Relaxed structures: Ti3CN2

One point defect at a time was put into Ti3CN2: C vacancy; N-on-C antisite; Ti vacancy (site 1 of 2). The perfect cell has 30 atoms. Its lattice was held, and the atoms relaxed.

A neutral C vacancy in Ti3CN2 (C2/m), 30-atom cell, relaxed in PBEsol:
{"group": "C2/m", "cell": {"a": 9.926, "b": 8.992, "c": 7.33, "beta": 119.59}, "sites": [["C", "4i", 0.1012, 0, 0.9015], ["C", "4i", 0.1986, 0.5, 0.3011], ["N", "4h", 0, 0.1685, 0.5], ["N", "8j", 0.0997, 0.3356, 0.8972], ["N", "8j", 0.2023, 0.1657, 0.3024], ["Ti", "2b", 0, 0.5, 0], ["Ti", "4g", 0, 0.1683, 0], ["Ti", "4i", 0.0988, 0, 0.3991], ["Ti", "4i", 0.2085, 0.5, 0.8097], ["Ti", "8j", 0.1034, 0.3253, 0.3929], ["Ti", "8j", 0.2012, 0.1665, 0.8003]]}

A neutral N-on-C antisite in Ti3CN2 (C2/m), 30-atom cell, relaxed in PBEsol:
{"group": "C2/m", "cell": {"a": 9.926, "b": 8.992, "c": 7.33, "beta": 119.59}, "sites": [["C", "4i", 0.1003, 0, 0.9004], ["C", "4i", 0.1999, 0.5, 0.3004], ["N", "2d", 0, 0.5, 0.5], ["N", "4h", 0, 0.1669, 0.5], ["N", "8j", 0.0997, 0.3346, 0.8988], ["N", "8j", 0.2004, 0.1666, 0.3011], ["Ti", "2b", 0, 0.5, 0], ["Ti", "4g", 0, 0.1649, 0], ["Ti", "4i", 0.0992, 0, 0.3991], ["Ti", "4i", 0.2024, 0.5, 0.8013], ["Ti", "8j", 0.1005, 0.335, 0.3988], ["Ti", "8j", 0.2004, 0.1649, 0.8005]]}

A neutral Ti vacancy (site 1 of 2) in Ti3CN2 (C2/m), 30-atom cell, relaxed in PBEsol:
29
Lattice="4.4908 -2.1127 4.4958 4.4908 -2.1127 -4.4958 5.9886 4.2271 0" pbc="T T T"
Ti 10.475 2.084 -4.472
N 5.988 -2.112 -3.004
Ti 6.031 0.016 -3.015
N 9.001 2.208 -2.998
Ti 7.488 -2.069 -1.514
N 4.486 0.011 -1.481
Ti 7.539 2.055 -1.532
Ti 10.476 2.071 -1.514
N 7.433 -0.001 -1.437
N 10.531 0.003 -1.437
Ti 8.982 0.001 -0.07
C 5.988 -2.112 0.002
C 8.982 -2.1 -0.008
Ti 2.999 0.031 0.024
Ti 5.922 0.044 0.037
Ti 12.043 -0.042 0.037
C 6.021 2.117 -0.03
C 8.982 2.102 -0.008
Ti 7.483 -2.06 1.49
N 4.473 -0.093 1.498
N 7.471 0.018 1.487
N 10.493 -0.016 1.487
Ti 7.443 2.099 1.481
Ti 10.482 2.063 1.49
N 5.988 -2.112 2.997
Ti 5.934 0.059 2.964
N 8.988 2.104 3.015
Ti 8.982 0.001 3.055
C 7.452 -0.002 4.466
